Cd6SnS3Se4 (Cm)

Cd6SnS3Se4 was modelled from Pb6SnS3Se4 (Cm; itself made from PbSe by substitution) by replacing Pb by Cd.

How was it computed?
PBEsol: plane-wave DFT (VASP), gave the structure
MACE-MPA-0: machine-learned potential, relaxed for itself

Computing times, on virtual CPUs of a shared Intel Xeon server
Method | k-points | One run
PBEsol (VASP) | 8×8×4 | 3.3 min on 8 CPUs
r2SCAN (VASP) | 8×8×4 | 8.4 min on 16 CPUs
TM (VASP) | 8×8×4 | 7 min on 8 CPUs
MACE-MPA-0 | n/a | under 1 s on 1 CPU
One run is the wall time to compute the 14-atom cell from scratch, at fixed geometry with those k-points, plus any analysis of its bands, orbitals and charges, which differs between methods.

The formation energy's elemental references include the S8 molecule. The density of states is a broadened average over interpolated bands, and can be 20% or more from the value at the Fermi level itself.

Where are the atoms?
The crystal is monoclinic (Cm). Its primitive cell in POSCAR format:
Cd6SnS3Se4
1.0
0 -3.9603 0
-8.5751 1.9801 0.0042
3.6149 0 -8.9674
S Se Sn Cd
3 4 1 6
Direct
0.7122 0.4245 0.6381
0.2874 0.5749 0.3713
0.572 0.1439 0.2201
0.1411 0.2822 0.9214
0.8599 0.7198 0.0684
0.4287 0.8574 0.7878
0.999 0.998 0.4942
0.7149 0.4297 0.1553
0.004 0.0081 0.0105
0.572 0.144 0.7061
0.1444 0.2887 0.4291
0.2822 0.5645 0.8414
0.8549 0.7099 0.5752
0.4272 0.8544 0.2811

What is known of its stability?
At 0 K, MACE-MPA-0 finds a vibration that is very soft or unstable.

What does the calculation predict?
Property | PBEsol | MACE-MPA-0
Formation energy (eV/atom) | −0.499 | −0.483
Volume per atom (Å³) | 21.75 | 23.03
Density of states within 0.4 eV of E_F (states/eV per atom) | 0.08 | n/a

It has no band gap in PBEsol.